Relaxed structures: Cr

Hydrostatic pressure was applied to Cr. The atoms and the lattice relaxed at each pressure.

Cr (Im-3m), at 2 GPa, relaxed in PBEsol (VASP):
{"group": "Im-3m", "cell": {"a": 2.806}, "sites": [["Cr", "2a", 0, 0, 0]]}

Cr (Im-3m), at 2 GPa, relaxed in r2SCAN (VASP):
{"group": "Im-3m", "cell": {"a": 2.813}, "sites": [["Cr", "2a", 0, 0, 0]]}

Cr (Im-3m), at 4 GPa, relaxed in PBEsol (VASP):
{"group": "Im-3m", "cell": {"a": 2.799}, "sites": [["Cr", "2a", 0, 0, 0]]}

Cr (Im-3m), at 4 GPa, relaxed in r2SCAN (VASP):
{"group": "Im-3m", "cell": {"a": 2.807}, "sites": [["Cr", "2a", 0, 0, 0]]}

Cr (Im-3m), at 8 GPa, relaxed in PBEsol (VASP):
{"group": "Im-3m", "cell": {"a": 2.787}, "sites": [["Cr", "2a", 0, 0, 0]]}

Cr (Im-3m), at 8 GPa, relaxed in PBE (Quantum ESPRESSO):
{"group": "Im-3m", "cell": {"a": 2.82}, "sites": [["Cr", "2a", 0, 0, 0]]}

Cr (Im-3m), at 8 GPa, relaxed in r2SCAN (VASP):
{"group": "Im-3m", "cell": {"a": 2.795}, "sites": [["Cr", "2a", 0, 0, 0]]}
